Relaxed structures: TaNi

In TaNi, a fraction x of the Ta atoms was replaced by Nb. Every composition used one cell of 8 atoms with 4 of these sites, and the atoms and the lattice relaxed.

TaNi (P4/nmm), relaxed in PBEsol (our DFT code):
{"group": "P4/nmm", "origin": 2, "cell": {"a": 3.13, "c": 5.747}, "sites": [["Ni", "2c", 0.25, 0.25, 0.3844], ["Ta", "2c", 0.25, 0.25, 0.8401]]}

TaNi (P4/nmm), relaxed in vdW-DF2 (VASP):
{"group": "P4/nmm", "origin": 2, "cell": {"a": 3.234, "c": 5.923}, "sites": [["Ni", "2c", 0.25, 0.25, 0.3815], ["Ta", "2c", 0.25, 0.25, 0.8414]]}

TaNi (P4/nmm), relaxed in r2SCAN+rVV10 (our DFT code):
{"group": "P4/nmm", "origin": 2, "cell": {"a": 3.132, "c": 5.759}, "sites": [["Ni", "2c", 0.25, 0.25, 0.3844], ["Ta", "2c", 0.25, 0.25, 0.8396]]}

TaNi (P4/nmm), relaxed in HSE06 (our DFT code):
{"group": "P4/nmm", "origin": 2, "cell": {"a": 3.14, "c": 5.778}, "sites": [["Ni", "2c", 0.25, 0.25, 0.3838], ["Ta", "2c", 0.25, 0.25, 0.8388]]}

Ta3NbNi4 (I4mm), relaxed in PBEsol (our DFT code):
{"group": "I4mm", "cell": {"a": 4.429, "c": 11.489}, "sites": [["Nb", "2a", 0, 0, 0.8294], ["Ni", "2a", 0, 0, 0.0583], ["Ni", "2a", 0, 0, 0.5577], ["Ni", "4b", 0, 0.5, 0.4424], ["Ta", "2a", 0, 0, 0.3302], ["Ta", "4b", 0, 0.5, 0.1698]]}

TaNbNi2 (Imma), relaxed in PBEsol (our DFT code):
{"group": "Imma", "cell": {"a": 4.432, "b": 4.433, "c": 11.484}, "sites": [["Nb", "4e", 0, 0.25, 0.9205], ["Ni", "4e", 0, 0.25, 0.1924], ["Ni", "4e", 0, 0.25, 0.6919], ["Ta", "4e", 0, 0.25, 0.4195]]}

TaNbNi2 (Imma), relaxed in vdW-DF2 (VASP):
{"group": "Imma", "cell": {"a": 4.584, "b": 4.585, "c": 11.827}, "sites": [["Nb", "4e", 0, 0.25, 0.9212], ["Ni", "4e", 0, 0.25, 0.1909], ["Ni", "4e", 0, 0.25, 0.6902], ["Ta", "4e", 0, 0.25, 0.4202]]}

TaNbNi2 (Imma), relaxed in r2SCAN+rVV10 (our DFT code):
{"group": "Imma", "cell": {"a": 4.44, "b": 4.44, "c": 11.52}, "sites": [["Nb", "4e", 0, 0.25, 0.8299], ["Ni", "4e", 0, 0.25, 0.0582], ["Ni", "4e", 0, 0.25, 0.5574], ["Ta", "4e", 0, 0.25, 0.3308]]}

TaNbNi2 (Imma), relaxed in HSE06 (our DFT code):
{"group": "Imma", "cell": {"a": 4.445, "b": 4.447, "c": 11.54}, "sites": [["Nb", "4e", 0, 0.25, 0.92], ["Ni", "4e", 0, 0.25, 0.192], ["Ni", "4e", 0, 0.25, 0.6914], ["Ta", "4e", 0, 0.25, 0.4187]]}

TaNb3Ni4 (I4mm), relaxed in PBEsol (our DFT code):
{"group": "I4mm", "cell": {"a": 4.436, "c": 11.475}, "sites": [["Nb", "2a", 0, 0, 0.1703], ["Nb", "4b", 0, 0.5, 0.3298], ["Ni", "2a", 0, 0, 0.4426], ["Ni", "2a", 0, 0, 0.9421], ["Ni", "4b", 0, 0.5, 0.058], ["Ta", "2a", 0, 0, 0.6694]]}

NbNi (P4/nmm), relaxed in vdW-DF2 (VASP):
{"group": "P4/nmm", "origin": 2, "cell": {"a": 3.25, "c": 5.901}, "sites": [["Nb", "2c", 0.25, 0.25, 0.8414], ["Ni", "2c", 0.25, 0.25, 0.3805]]}

NbNi (P4/nmm), relaxed in r2SCAN+rVV10 (our DFT code):
{"group": "P4/nmm", "origin": 2, "cell": {"a": 3.147, "c": 5.76}, "sites": [["Nb", "2c", 0.25, 0.25, 0.8391], ["Ni", "2c", 0.25, 0.25, 0.3846]]}
